Relaxed structures: C4H8N2S2

In C4H8N2S2, every C atom was replaced by Si, Sn or Pb. Each began in the structure of C4H8N2S2, and the atoms and the lattice relaxed within its symmetry.

C4H8N2S2 (C2/c), relaxed in r2SCAN+rVV10 (our DFT code):
{"group": "C2/c", "cell": {"a": 12.017, "b": 4.758, "c": 10.54, "beta": 101.4}, "sites": [["C", "8f", 0.0904, 0.1212, 0.9033], ["C", "8f", 0.0907, 0.3557, 0.68], ["H", "8f", 0.0435, 0.4467, 0.1597], ["H", "8f", 0.0789, 0.1884, 0.9986], ["H", "8f", 0.131, 0.0844, 0.4079], ["H", "8f", 0.1405, 0.3147, 0.606], ["N", "8f", 0.0152, 0.1114, 0.6877], ["S", "8f", 0.1834, 0.3768, 0.838]]}

C4H8N2S2 (C2/c), relaxed in r2SCAN+rVV10+SOC (our DFT code):
{"group": "C2/c", "cell": {"a": 12.015, "b": 4.759, "c": 10.538, "beta": 101.38}, "sites": [["C", "8f", 0.0902, 0.1212, 0.9034], ["C", "8f", 0.0908, 0.3556, 0.6801], ["H", "8f", 0.0436, 0.4468, 0.1597], ["H", "8f", 0.0787, 0.1884, 0.9986], ["H", "8f", 0.1309, 0.0843, 0.408], ["H", "8f", 0.1407, 0.3146, 0.6062], ["N", "8f", 0.0153, 0.1114, 0.6877], ["S", "8f", 0.1834, 0.3768, 0.8381]]}

C4H8N2S2 (C2/c), relaxed in rev-vdW-DF2 (CP2K):
{"group": "C2/c", "cell": {"a": 12.162, "b": 4.767, "c": 10.637, "beta": 101.42}, "sites": [["C", "8f", 0.0898, 0.3581, 0.6792], ["C", "8f", 0.0911, 0.1222, 0.9025], ["H", "8f", 0.0428, 0.4428, 0.1589], ["H", "8f", 0.0804, 0.1886, 0.9982], ["H", "8f", 0.1319, 0.0847, 0.406], ["H", "8f", 0.1393, 0.3158, 0.6051], ["N", "8f", 0.0147, 0.1116, 0.6873], ["S", "8f", 0.1832, 0.382, 0.8367]]}

Si4H8N2S2 (C2/c), relaxed in rVV10 (our DFT code):
{"group": "C2/c", "cell": {"a": 14.83, "b": 4.796, "c": 12.714, "beta": 102.76}, "sites": [["H", "8f", 0.0728, 0.2112, 0.0078], ["H", "8f", 0.0888, 0.2061, 0.403], ["H", "8f", 0.1068, 0.2902, 0.1979], ["H", "8f", 0.1493, 0.2991, 0.6017], ["N", "8f", 0.0108, 0.2327, 0.6959], ["S", "8f", 0.202, 0.2719, 0.8505], ["Si", "8f", 0.082, 0.1037, 0.9008], ["Si", "8f", 0.1158, 0.4011, 0.6965]]}

Si4H8N2S2 (C2/c), relaxed in r2SCAN+rVV10+SOC (our DFT code):
{"group": "C2/c", "cell": {"a": 14.901, "b": 4.749, "c": 12.727, "beta": 102.01}, "sites": [["H", "8f", 0.071, 0.2134, 0.0048], ["H", "8f", 0.0836, 0.2074, 0.4002], ["H", "8f", 0.1087, 0.2887, 0.1993], ["H", "8f", 0.1487, 0.2979, 0.6025], ["N", "8f", 0.0108, 0.2389, 0.6963], ["S", "8f", 0.1988, 0.2644, 0.8478], ["Si", "8f", 0.0794, 0.1045, 0.898], ["Si", "8f", 0.1154, 0.4003, 0.6971]]}

Sn4H8N2S2 (C2/c), relaxed in rVV10 (our DFT code):
{"group": "C2/c", "cell": {"a": 14.481, "b": 5.439, "c": 13.549, "beta": 100.19}, "sites": [["H", "8f", 0.0643, 0.2088, 0.0207], ["H", "8f", 0.0757, 0.2642, 0.1996], ["H", "8f", 0.1318, 0.2067, 0.4154], ["H", "8f", 0.1646, 0.3443, 0.5857], ["N", "8f", 0.0166, 0.1705, 0.7026], ["S", "8f", 0.2206, 0.3457, 0.8532], ["Sn", "8f", 0.0966, 0.0977, 0.9113], ["Sn", "8f", 0.1203, 0.4421, 0.6893]]}

Sn4H8N2S2 (C2/c), relaxed in r2SCAN+rVV10+SOC (our DFT code):
{"group": "C2/c", "cell": {"a": 14.26, "b": 5.564, "c": 13.333, "beta": 98.85}, "sites": [["H", "8f", 0.0664, 0.2004, 0.0207], ["H", "8f", 0.0746, 0.2807, 0.2013], ["H", "8f", 0.1287, 0.1947, 0.4063], ["H", "8f", 0.1658, 0.3556, 0.5828], ["N", "8f", 0.0168, 0.182, 0.7014], ["S", "8f", 0.22, 0.3407, 0.8496], ["Sn", "8f", 0.0953, 0.0998, 0.9075], ["Sn", "8f", 0.1208, 0.4389, 0.6889]]}

Sn4H8N2S2 (C2/c), relaxed in rev-vdW-DF2 (CP2K):
{"group": "C2/c", "cell": {"a": 14.555, "b": 5.532, "c": 13.791, "beta": 100.37}, "sites": [["H", "8f", 0.0704, 0.1985, 0.0161], ["H", "8f", 0.0756, 0.2774, 0.1965], ["H", "8f", 0.1322, 0.2039, 0.4095], ["H", "8f", 0.1634, 0.3461, 0.5879], ["N", "8f", 0.0162, 0.166, 0.703], ["S", "8f", 0.22, 0.3405, 0.8495], ["Sn", "8f", 0.0978, 0.0932, 0.907], ["Sn", "8f", 0.1185, 0.4337, 0.6892]]}

Pb4H8N2S2 (C2/c), relaxed in rVV10 (our DFT code):
{"group": "C2/c", "cell": {"a": 13.03, "b": 6.155, "c": 13.692, "beta": 104.31}, "sites": [["H", "8f", 0.0494, 0.0812, 0.182], ["H", "8f", 0.0967, 0.1984, 0.5368], ["H", "8f", 0.1224, 0.2755, 0.9748], ["H", "8f", 0.2319, 0.4955, 0.8403], ["N", "8f", 0.003, 0.0331, 0.8037], ["Pb", "8f", 0.0422, 0.3731, 0.6319], ["Pb", "8f", 0.1754, 0.0019, 0.9212], ["S", "8f", 0.2438, 0.3085, 0.7914]]}

Pb4H8N2S2 (C2/c), relaxed in r2SCAN+rVV10+SOC (our DFT code):
{"group": "C2/c", "cell": {"a": 13.142, "b": 5.949, "c": 13.564, "beta": 104.57}, "sites": [["H", "8f", 0.0481, 0.0804, 0.1825], ["H", "8f", 0.0976, 0.1974, 0.5433], ["H", "8f", 0.1217, 0.2686, 0.9785], ["H", "8f", 0.2149, 0.4894, 0.3425], ["N", "8f", 0.0022, 0.0395, 0.8034], ["Pb", "8f", 0.046, 0.3802, 0.634], ["Pb", "8f", 0.1698, 0.0045, 0.9206], ["S", "8f", 0.2332, 0.3221, 0.7943]]}

Pb4H8N2S2 (C2/c), relaxed in rev-vdW-DF2 (CP2K):
{"group": "C2/c", "cell": {"a": 13.206, "b": 6.174, "c": 13.972, "beta": 104.69}, "sites": [["H", "8f", 0.05, 0.0773, 0.1849], ["H", "8f", 0.099, 0.1976, 0.5437], ["H", "8f", 0.1232, 0.2778, 0.9729], ["H", "8f", 0.2346, 0.4869, 0.8417], ["N", "8f", 0.0017, 0.0396, 0.8026], ["Pb", "8f", 0.0467, 0.3758, 0.636], ["Pb", "8f", 0.1715, 0.0045, 0.9191], ["S", "8f", 0.2433, 0.3007, 0.7919]]}
